Relaxed structures: Hf3Te2

A uniaxial stress strained Hf3Te2 along [100]. Positive strain is tensile. The atoms and the rest of the lattice relaxed, so that the only stress is the imposed one.

Hf3Te2 (I4/mmm), relaxed in LDA (VASP):
{"group": "I4/mmm", "cell": {"a": 3.637, "c": 17.553}, "sites": [["Hf", "2a", 0, 0, 0], ["Hf", "4e", 0, 0, 0.4044], ["Te", "4e", 0, 0, 0.1697]]}

Hf3Te2 (I4/mmm), relaxed in SCAN+rVV10 (VASP):
{"group": "I4/mmm", "cell": {"a": 3.663, "c": 18.317}, "sites": [["Hf", "2a", 0, 0, 0], ["Hf", "4e", 0, 0, 0.4085], ["Te", "4e", 0, 0, 0.1641]]}

Hf3Te2 (I4/mmm), relaxed in rev-vdW-DF2 (CP2K):
{"group": "I4/mmm", "cell": {"a": 3.706, "c": 18.433}, "sites": [["Hf", "2a", 0, 0, 0], ["Hf", "4e", 0, 0, 0.4082], ["Te", "4e", 0, 0, 0.1654]]}

Hf3Te2 (I4/mmm), +1.5% uniaxial strain along [100], relaxed in r2SCAN+D3(BJ) (our DFT code):
{"group": "Immm", "cell": {"a": 3.652, "b": 3.737, "c": 18.167}, "sites": [["Hf", "2b", 0, 0.5, 0.5], ["Hf", "4j", 0, 0.5, 0.0935], ["Te", "4j", 0, 0.5, 0.3343]]}

Hf3Te2 (I4/mmm), +1.5% uniaxial strain along [100], relaxed in rVV10 (our DFT code):
{"group": "Immm", "cell": {"a": 3.694, "b": 3.78, "c": 18.458}, "sites": [["Hf", "2b", 0, 0.5, 0.5], ["Hf", "4j", 0, 0.5, 0.0918], ["Te", "4j", 0, 0.5, 0.3339]]}

Hf3Te2 (I4/mmm), +1.5% uniaxial strain along [100], relaxed in LDA (VASP):
{"group": "Immm", "cell": {"a": 3.608, "b": 3.692, "c": 17.504}, "sites": [["Hf", "2a", 0, 0, 0], ["Hf", "4i", 0, 0, 0.4044], ["Te", "4i", 0, 0, 0.1697]]}

Hf3Te2 (I4/mmm), +1.5% uniaxial strain along [100], relaxed in r2SCAN+rVV10 (our DFT code):
{"group": "Immm", "cell": {"a": 3.655, "b": 3.739, "c": 18.205}, "sites": [["Hf", "2a", 0, 0, 0], ["Hf", "4i", 0, 0, 0.4064], ["Te", "4i", 0, 0, 0.1655]]}

Hf3Te2 (I4/mmm), +1.5% uniaxial strain along [100], relaxed in SCAN+rVV10 (VASP):
{"group": "Immm", "cell": {"a": 3.631, "b": 3.718, "c": 18.285}, "sites": [["Hf", "2b", 0, 0.5, 0.5], ["Hf", "4j", 0, 0.5, 0.0915], ["Te", "4j", 0, 0.5, 0.336]]}

Hf3Te2 (I4/mmm), +1.5% uniaxial strain along [100], relaxed in rev-vdW-DF2 (CP2K):
{"group": "Immm", "cell": {"a": 3.678, "b": 3.762, "c": 18.394}, "sites": [["Hf", "2a", 0, 0, 0], ["Hf", "4i", 0, 0, 0.4082], ["Te", "4i", 0, 0, 0.1653]]}

Hf3Te2 (I4/mmm), +3% uniaxial strain along [100], relaxed in r2SCAN+D3(BJ) (our DFT code):
{"group": "Immm", "cell": {"a": 3.627, "b": 3.793, "c": 18.113}, "sites": [["Hf", "2a", 0, 0, 0], ["Hf", "4i", 0, 0, 0.4064], ["Te", "4i", 0, 0, 0.1657]]}

Hf3Te2 (I4/mmm), +3% uniaxial strain along [100], relaxed in rVV10 (our DFT code):
{"group": "Immm", "cell": {"a": 3.668, "b": 3.836, "c": 18.407}, "sites": [["Hf", "2b", 0, 0.5, 0.5], ["Hf", "4j", 0, 0.5, 0.0919], ["Te", "4j", 0, 0.5, 0.3339]]}

Hf3Te2 (I4/mmm), +3% uniaxial strain along [100], relaxed in LDA (VASP):
{"group": "Immm", "cell": {"a": 3.582, "b": 3.746, "c": 17.45}, "sites": [["Hf", "2a", 0, 0, 0], ["Hf", "4i", 0, 0, 0.4043], ["Te", "4i", 0, 0, 0.1697]]}

Hf3Te2 (I4/mmm), +3% uniaxial strain along [100], relaxed in r2SCAN+rVV10 (our DFT code):
{"group": "Immm", "cell": {"a": 3.63, "b": 3.794, "c": 18.155}, "sites": [["Hf", "2b", 0, 0.5, 0.5], ["Hf", "4j", 0, 0.5, 0.0935], ["Te", "4j", 0, 0.5, 0.3345]]}

Hf3Te2 (I4/mmm), +3% uniaxial strain along [100], relaxed in SCAN+rVV10 (VASP):
{"group": "Immm", "cell": {"a": 3.603, "b": 3.773, "c": 18.234}, "sites": [["Hf", "2b", 0, 0.5, 0.5], ["Hf", "4j", 0, 0.5, 0.0917], ["Te", "4j", 0, 0.5, 0.3359]]}

Hf3Te2 (I4/mmm), +3% uniaxial strain along [100], relaxed in rev-vdW-DF2 (CP2K):
{"group": "Immm", "cell": {"a": 3.653, "b": 3.817, "c": 18.325}, "sites": [["Hf", "2b", 0, 0.5, 0.5], ["Hf", "4j", 0, 0.5, 0.092], ["Te", "4j", 0, 0.5, 0.3346]]}

Hf3Te2 (I4/mmm), +4.5% uniaxial strain along [100], relaxed in r2SCAN+D3(BJ) (our DFT code):
{"group": "Immm", "cell": {"a": 3.606, "b": 3.848, "c": 18.059}, "sites": [["Hf", "2b", 0, 0.5, 0.5], ["Hf", "4j", 0, 0.5, 0.0938], ["Te", "4j", 0, 0.5, 0.3343]]}

Hf3Te2 (I4/mmm), +4.5% uniaxial strain along [100], relaxed in rVV10 (our DFT code):
{"group": "Immm", "cell": {"a": 3.646, "b": 3.892, "c": 18.346}, "sites": [["Hf", "2b", 0, 0.5, 0.5], ["Hf", "4j", 0, 0.5, 0.092], ["Te", "4j", 0, 0.5, 0.3339]]}

Hf3Te2 (I4/mmm), +4.5% uniaxial strain along [100], relaxed in LDA (VASP):
{"group": "Immm", "cell": {"a": 3.56, "b": 3.801, "c": 17.391}, "sites": [["Hf", "2a", 0, 0, 0], ["Hf", "4i", 0, 0, 0.4041], ["Te", "4i", 0, 0, 0.1697]]}

Hf3Te2 (I4/mmm), +4.5% uniaxial strain along [100], relaxed in r2SCAN+rVV10 (our DFT code):
{"group": "Immm", "cell": {"a": 3.608, "b": 3.849, "c": 18.104}, "sites": [["Hf", "2b", 0, 0.5, 0.5], ["Hf", "4j", 0, 0.5, 0.0936], ["Te", "4j", 0, 0.5, 0.3346]]}

Hf3Te2 (I4/mmm), +4.5% uniaxial strain along [100], relaxed in SCAN+rVV10 (VASP):
{"group": "Immm", "cell": {"a": 3.58, "b": 3.828, "c": 18.186}, "sites": [["Hf", "2a", 0, 0, 0], ["Hf", "4i", 0, 0, 0.4082], ["Te", "4i", 0, 0, 0.164]]}

Hf3Te2 (I4/mmm), +4.5% uniaxial strain along [100], relaxed in HSE06+D3(BJ) (our DFT code):
{"group": "Immm", "cell": {"a": 3.568, "b": 3.8, "c": 17.053}, "sites": [["Hf", "2b", 0, 0.5, 0.5], ["Hf", "4j", 0, 0.5, 0.1009], ["Te", "4j", 0, 0.5, 0.3257]]}

Hf3Te2 (I4/mmm), +4.5% uniaxial strain along [100], relaxed in rev-vdW-DF2 (CP2K):
{"group": "Immm", "cell": {"a": 3.631, "b": 3.873, "c": 18.258}, "sites": [["Hf", "2b", 0, 0.5, 0.5], ["Hf", "4j", 0, 0.5, 0.0921], ["Te", "4j", 0, 0.5, 0.3345]]}

Hf3Te2 (I4/mmm), +4.5% uniaxial strain along [100], other dimensions held, relaxed in r2SCAN+D3(BJ) (our DFT code):
{"group": "Immm", "cell": {"a": 3.682, "b": 3.848, "c": 18.205}, "sites": [["Hf", "2a", 0, 0, 0], ["Hf", "4i", 0, 0, 0.4074], ["Te", "4i", 0, 0, 0.1638]]}

Hf3Te2 (I4/mmm), +4.5% uniaxial strain along [100], other dimensions held, relaxed in rVV10 (our DFT code):
{"group": "Immm", "cell": {"a": 3.724, "b": 3.892, "c": 18.495}, "sites": [["Hf", "2a", 0, 0, 0], ["Hf", "4i", 0, 0, 0.4091], ["Te", "4i", 0, 0, 0.1642]]}

Hf3Te2 (I4/mmm), +4.5% uniaxial strain along [100], other dimensions held, relaxed in LDA (VASP):
{"group": "Immm", "cell": {"a": 3.637, "b": 3.801, "c": 17.553}, "sites": [["Hf", "2a", 0, 0, 0], ["Hf", "4i", 0, 0, 0.4054], ["Te", "4i", 0, 0, 0.1677]]}

Hf3Te2 (I4/mmm), +4.5% uniaxial strain along [100], other dimensions held, relaxed in r2SCAN+rVV10 (our DFT code):
{"group": "Immm", "cell": {"a": 3.683, "b": 3.849, "c": 18.246}, "sites": [["Hf", "2b", 0, 0.5, 0.5], ["Hf", "4j", 0, 0.5, 0.0925], ["Te", "4j", 0, 0.5, 0.3364]]}

Hf3Te2 (I4/mmm), +4.5% uniaxial strain along [100], other dimensions held, relaxed in SCAN+rVV10 (VASP):
{"group": "Immm", "cell": {"a": 3.663, "b": 3.828, "c": 18.317}, "sites": [["Hf", "2b", 0, 0.5, 0.5], ["Hf", "4j", 0, 0.5, 0.0908], ["Te", "4j", 0, 0.5, 0.3378]]}

Hf3Te2 (I4/mmm), +4.5% uniaxial strain along [100], other dimensions held, relaxed in rev-vdW-DF2 (CP2K):
{"group": "Immm", "cell": {"a": 3.706, "b": 3.873, "c": 18.463}, "sites": [["Hf", "2a", 0, 0, 0], ["Hf", "4i", 0, 0, 0.4096], ["Te", "4i", 0, 0, 0.1631]]}
